Relaxed structures: GaN

A uniaxial stress strained GaN along [001]. Positive strain is tensile. The atoms and the rest of the lattice relaxed, so that the only stress is the imposed one.

GaN (Fm-3m), relaxed in BEEF-vdW (VASP):
{"group": "Fm-3m", "cell": {"a": 4.275}, "sites": [["Ga", "4a", 0, 0, 0], ["N", "4b", 0, 0, 0.5]]}

GaN (Fm-3m), -1% uniaxial strain along [001], relaxed in r2SCAN (VASP):
{"group": "I4/mmm", "cell": {"a": 2.997, "c": 4.182}, "sites": [["Ga", "2a", 0, 0, 0], ["N", "2b", 0, 0, 0.5]]}

GaN (Fm-3m), -1% uniaxial strain along [001], relaxed in PBEsol (VASP):
{"group": "I4/mmm", "cell": {"a": 2.996, "c": 4.18}, "sites": [["Ga", "2a", 0, 0, 0], ["N", "2b", 0, 0, 0.5]]}

GaN (Fm-3m), -1% uniaxial strain along [001], relaxed in BEEF-vdW (VASP):
{"group": "I4/mmm", "cell": {"a": 3.033, "c": 4.232}, "sites": [["Ga", "2a", 0, 0, 0], ["N", "2b", 0, 0, 0.5]]}

GaN (Fm-3m), -1% uniaxial strain along [001], relaxed in LDA (ABINIT):
{"group": "I4/mmm", "cell": {"a": 2.965, "c": 4.138}, "sites": [["Ga", "2a", 0, 0, 0], ["N", "2b", 0, 0, 0.5]]}

GaN (Fm-3m), +1% uniaxial strain along [001], relaxed in r2SCAN (VASP):
{"group": "I4/mmm", "cell": {"a": 2.978, "c": 4.267}, "sites": [["Ga", "2a", 0, 0, 0], ["N", "2b", 0, 0, 0.5]]}

GaN (Fm-3m), +1% uniaxial strain along [001], relaxed in PBEsol (VASP):
{"group": "I4/mmm", "cell": {"a": 2.977, "c": 4.265}, "sites": [["Ga", "2a", 0, 0, 0], ["N", "2b", 0, 0, 0.5]]}

GaN (Fm-3m), +1% uniaxial strain along [001], relaxed in BEEF-vdW (VASP):
{"group": "I4/mmm", "cell": {"a": 3.013, "c": 4.317}, "sites": [["Ga", "2a", 0, 0, 0], ["N", "2b", 0, 0, 0.5]]}

GaN (Fm-3m), +1% uniaxial strain along [001], relaxed in LDA (ABINIT):
{"group": "I4/mmm", "cell": {"a": 2.946, "c": 4.221}, "sites": [["Ga", "2a", 0, 0, 0], ["N", "2b", 0, 0, 0.5]]}

GaN (Fm-3m), +2% uniaxial strain along [001], relaxed in r2SCAN (VASP):
{"group": "I4/mmm", "cell": {"a": 2.969, "c": 4.309}, "sites": [["Ga", "2a", 0, 0, 0], ["N", "2b", 0, 0, 0.5]]}

GaN (Fm-3m), +2% uniaxial strain along [001], relaxed in PBEsol (VASP):
{"group": "I4/mmm", "cell": {"a": 2.968, "c": 4.307}, "sites": [["Ga", "2a", 0, 0, 0], ["N", "2b", 0, 0, 0.5]]}

GaN (Fm-3m), +2% uniaxial strain along [001], relaxed in BEEF-vdW (VASP):
{"group": "I4/mmm", "cell": {"a": 3.004, "c": 4.36}, "sites": [["Ga", "2a", 0, 0, 0], ["N", "2b", 0, 0, 0.5]]}

GaN (Fm-3m), +2% uniaxial strain along [001], relaxed in LDA (ABINIT):
{"group": "I4/mmm", "cell": {"a": 2.937, "c": 4.263}, "sites": [["Ga", "2a", 0, 0, 0], ["N", "2b", 0, 0, 0.5]]}

GaN (Fm-3m), +2% uniaxial strain along [001], other dimensions held, relaxed in r2SCAN (VASP):
{"group": "I4/mmm", "cell": {"a": 2.987, "c": 4.309}, "sites": [["Ga", "2a", 0, 0, 0], ["N", "2b", 0, 0, 0.5]]}

GaN (Fm-3m), +2% uniaxial strain along [001], other dimensions held, relaxed in PBEsol (VASP):
{"group": "I4/mmm", "cell": {"a": 2.986, "c": 4.307}, "sites": [["Ga", "2a", 0, 0, 0], ["N", "2b", 0, 0, 0.5]]}

GaN (Fm-3m), +2% uniaxial strain along [001], other dimensions held, relaxed in BEEF-vdW (VASP):
{"group": "I4/mmm", "cell": {"a": 3.023, "c": 4.36}, "sites": [["Ga", "2a", 0, 0, 0], ["N", "2b", 0, 0, 0.5]]}

GaN (Fm-3m), +2% uniaxial strain along [001], other dimensions held, relaxed in LDA (ABINIT):
{"group": "I4/mmm", "cell": {"a": 2.955, "c": 4.263}, "sites": [["Ga", "2a", 0, 0, 0], ["N", "2b", 0, 0, 0.5]]}
